Relaxed structures: WFe

Biaxial strain was applied to WFe in the (001) plane. Positive strain is tensile. Indices refer to the conventional cell of the ordered crystal (Cmmm). On the cubic axes of the simpler crystal in which Fe and W aren't told apart, (001) is of the type {110}. The atoms and the rest of the lattice relaxed, so that the only stress is the imposed one.

WFe (Cmmm), spin-polarized, relaxed in PBEsol (VASP):
{"group": "Cmmm", "cell": {"a": 3.129, "b": 4.188, "c": 4.076}, "sites": [["Fe", "2c", 0, 0.5, 0.5], ["W", "2a", 0, 0, 0]]}

WFe (Cmmm), -1.2% biaxial strain in the (001) plane, spin-polarized, relaxed in PBEsol (VASP):
{"group": "Cmmm", "cell": {"a": 3.091, "b": 4.138, "c": 4.12}, "sites": [["Fe", "2c", 0, 0.5, 0.5], ["W", "2a", 0, 0, 0]]}

WFe (Cmmm), -2.4% biaxial strain in the (001) plane, spin-polarized, relaxed in PBEsol (VASP):
{"group": "Cmmm", "cell": {"a": 3.054, "b": 4.087, "c": 4.163}, "sites": [["Fe", "2c", 0, 0.5, 0.5], ["W", "2a", 0, 0, 0]]}

WFe (Cmmm), -3.6% biaxial strain in the (001) plane, spin-polarized, relaxed in PBEsol (VASP):
{"group": "Cmmm", "cell": {"a": 3.016, "b": 4.037, "c": 4.204}, "sites": [["Fe", "2c", 0, 0.5, 0.5], ["W", "2a", 0, 0, 0]]}

WFe (Cmmm), -3.6% biaxial strain in the (001) plane, other dimensions held, spin-polarized, relaxed in PBEsol (VASP):
{"group": "Cmmm", "cell": {"a": 3.016, "b": 4.037, "c": 4.076}, "sites": [["Fe", "2c", 0, 0.5, 0.5], ["W", "2a", 0, 0, 0]]}
